Relaxed structures: Zn7S4Se3

The S and Se atoms of Zn7S4Se3 were arranged in different patterns on the sites that they share. All patterns used one cell of 14 atoms with 7 of these sites, and the atoms and the lattice relaxed.

Zn7S4Se3 (R3m), R3m order with 14% unlike pairs, relaxed in PBEsol (Quantum ESPRESSO):
{"group": "R3m", "cell": {"a": 3.867, "c": 66.365}, "sites": [["S", "3a", 0, 0, 0.035], ["S", "3a", 0, 0, 0.3224], ["S", "3a", 0, 0, 0.6098], ["S", "3a", 0, 0, 0.7476], ["Se", "3a", 0, 0, 0.1783], ["Se", "3a", 0, 0, 0.4618], ["Se", "3a", 0, 0, 0.8949], ["Zn", "3a", 0, 0, 0], ["Zn", "3a", 0, 0, 0.1418], ["Zn", "3a", 0, 0, 0.2874], ["Zn", "3a", 0, 0, 0.4251], ["Zn", "3a", 0, 0, 0.575], ["Zn", "3a", 0, 0, 0.7126], ["Zn", "3a", 0, 0, 0.8583]]}

Zn7S4Se3 (R3m), R3m order with 14% unlike pairs, relaxed in PBE (SIESTA):
{"group": "R3m", "cell": {"a": 3.924, "c": 67.607}, "sites": [["S", "3a", 0, 0, 0.2527], ["S", "3a", 0, 0, 0.3899], ["S", "3a", 0, 0, 0.6775], ["S", "3a", 0, 0, 0.9651], ["Se", "3a", 0, 0, 0.105], ["Se", "3a", 0, 0, 0.5385], ["Se", "3a", 0, 0, 0.8217], ["Zn", "3a", 0, 0, 0.1415], ["Zn", "3a", 0, 0, 0.2876], ["Zn", "3a", 0, 0, 0.4246], ["Zn", "3a", 0, 0, 0.5753], ["Zn", "3a", 0, 0, 0.7124], ["Zn", "3a", 0, 0, 0.8583], ["Zn", "3a", 0, 0, 0]]}

Zn7S4Se3 (R3m), R3m order with 43% unlike pairs, relaxed in PBEsol (Quantum ESPRESSO) (doubtful):
{"group": "R3m", "cell": {"a": 3.868, "c": 66.391}, "sites": [["S", "3a", 0, 0, 0.2515], ["S", "3a", 0, 0, 0.3932], ["S", "3a", 0, 0, 0.8223], ["S", "3a", 0, 0, 0.964], ["Se", "3a", 0, 0, 0.1081], ["Se", "3a", 0, 0, 0.5372], ["Se", "3a", 0, 0, 0.679], ["Zn", "3a", 0, 0, 0.1448], ["Zn", "3a", 0, 0, 0.2865], ["Zn", "3a", 0, 0, 0.428], ["Zn", "3a", 0, 0, 0.5739], ["Zn", "3a", 0, 0, 0.7157], ["Zn", "3a", 0, 0, 0.8572], ["Zn", "3a", 0, 0, 0.9989]]}

Zn7S4Se3 (R3m), R3m order with 43% unlike pairs, relaxed in PBE (SIESTA):
{"group": "R3m", "cell": {"a": 3.923, "c": 67.622}, "sites": [["S", "3a", 0, 0, 0.2516], ["S", "3a", 0, 0, 0.3932], ["S", "3a", 0, 0, 0.8224], ["S", "3a", 0, 0, 0.964], ["Se", "3a", 0, 0, 0.1082], ["Se", "3a", 0, 0, 0.5374], ["Se", "3a", 0, 0, 0.679], ["Zn", "3a", 0, 0, 0.145], ["Zn", "3a", 0, 0, 0.2864], ["Zn", "3a", 0, 0, 0.4278], ["Zn", "3a", 0, 0, 0.5742], ["Zn", "3a", 0, 0, 0.7158], ["Zn", "3a", 0, 0, 0.857], ["Zn", "3a", 0, 0, 0.9986]]}

Zn7S4Se3 (R3m), R3m order with 29% unlike pairs, relaxed in PBEsol (Quantum ESPRESSO) (doubtful):
{"group": "R3m", "cell": {"a": 3.868, "c": 66.395}, "sites": [["S", "3a", 0, 0, 0.2509], ["S", "3a", 0, 0, 0.3926], ["S", "3a", 0, 0, 0.5383], ["S", "3a", 0, 0, 0.9635], ["Se", "3a", 0, 0, 0.1075], ["Se", "3a", 0, 0, 0.6784], ["Se", "3a", 0, 0, 0.8241], ["Zn", "3a", 0, 0, 0.1441], ["Zn", "3a", 0, 0, 0.2859], ["Zn", "3a", 0, 0, 0.4274], ["Zn", "3a", 0, 0, 0.5733], ["Zn", "3a", 0, 0, 0.7151], ["Zn", "3a", 0, 0, 0.8608], ["Zn", "3a", 0, 0, 0.9983]]}

Zn7S4Se3 (R3m), R3m order with 29% unlike pairs, relaxed in PBE (SIESTA):
{"group": "R3m", "cell": {"a": 3.924, "c": 67.622}, "sites": [["S", "3a", 0, 0, 0.2509], ["S", "3a", 0, 0, 0.3925], ["S", "3a", 0, 0, 0.5386], ["S", "3a", 0, 0, 0.9633], ["Se", "3a", 0, 0, 0.1076], ["Se", "3a", 0, 0, 0.6783], ["Se", "3a", 0, 0, 0.8244], ["Zn", "3a", 0, 0, 0.1442], ["Zn", "3a", 0, 0, 0.2858], ["Zn", "3a", 0, 0, 0.4272], ["Zn", "3a", 0, 0, 0.5734], ["Zn", "3a", 0, 0, 0.7151], ["Zn", "3a", 0, 0, 0.8612], ["Zn", "3a", 0, 0, 0.9979]]}
